Relaxed structures: VSnPtSe6

In VSnPtSe6, every Pt atom was replaced by Ti, Zr or Hf. Each began in the structure of VSnPtSe6, and the atoms and the lattice relaxed within its symmetry.

VSnHfSe6 (P3m1), held on the lattice of VSnPtSe6, spin-polarized, relaxed in rev-vdW-DF2 (VASP):
{"group": "P3m1", "cell": {"a": 3.719, "c": 16.926}, "sites": [["Hf", "1a", 0, 0, 0.9938], ["Se", "1b", "1/3", "2/3", 0.0866], ["Se", "1b", "1/3", "2/3", 0.4369], ["Se", "1b", "1/3", "2/3", 0.7466], ["Se", "1c", "2/3", "1/3", 0.2444], ["Se", "1c", "2/3", "1/3", 0.5845], ["Se", "1c", "2/3", "1/3", 0.9008], ["Sn", "1a", 0, 0, 0.3405], ["V", "1a", 0, 0, 0.6659]]}
